Sr2Cu2SbAs (Imma)

Sr2Cu2SbAs was built from SrCuBi (P4/nmm) by replacing Bi by As, then replacing 50% of the As by Sb in an ordered pattern.

VASP relaxed the cell in r2SCAN, with PBE PAW potentials (Cu, As, Sr_sv, Sb), a 500 eV cutoff, Gaussian smearing of 0.1 eV. A copy was also relaxed with PBEsol (VASP) and the machine-learned potential SevenNet-l3i5.

Computing times, on virtual CPUs of a shared Intel Xeon server
Method | k-points | One run
r2SCAN (VASP) | 6×6×6 | not given
r2SCAN (GPAW) | 6×6×6 | 12 min on 8 CPUs
PBEsol (VASP) | 6×6×6 | not given
mBEEF (VASP) | 6×6×6 | not given
HSE06 (VASP) | 6×6×6 | not given
SevenNet-l3i5 | n/a | under 1 s on 1 CPU
One run is the wall time to compute the 12-atom cell from scratch, at fixed geometry with those k-points, plus any analysis of its bands, orbitals and charges, which differs between methods. HSE06 (VASP) takes its exact exchange from every second k-point along each axis.

The density of states is a broadened average over interpolated bands, and can be 20% or more from the value at the Fermi level itself.

data_Sr2Cu2SbAs
_symmetry_space_group_name_H-M 'Imma'
_symmetry_Int_Tables_number 74
_cell_length_a 6.343
_cell_length_b 6.363
_cell_length_c 14.221
_cell_angle_alpha 90
_cell_angle_beta 90
_cell_angle_gamma 90
loop_
_atom_site_label
_atom_site_fract_x
_atom_site_fract_y
_atom_site_fract_z
Cu1 0.209 0 0
Sr1 0 0.25 0.6497
Sr2 0 0.25 0.1603
As1 0 0.75 0.1077
Sb1 0 0.25 0.4014

Property | Method and value
Formation energy (eV/atom) | r2SCAN gives −0.764, PBEsol gives −0.666, SevenNet-l3i5 gives −0.669
Volume per atom (Å³) | r2SCAN gives 23.92, PBEsol gives 23.07, SevenNet-l3i5 gives 24.59
Density of states within 0.4 eV of E_F (states/eV per atom) | r2SCAN gives 0.09, PBEsol gives 0.16

It has no band gap in r2SCAN.

At 0 K, SevenNet-l3i5 finds it unstable, with imaginary vibration at the zone centre (down to 33i cm⁻¹). Its r2SCAN energy of mixing from SrCuAs and SrCuSb in the P4/nmm structure is +8 meV/atom.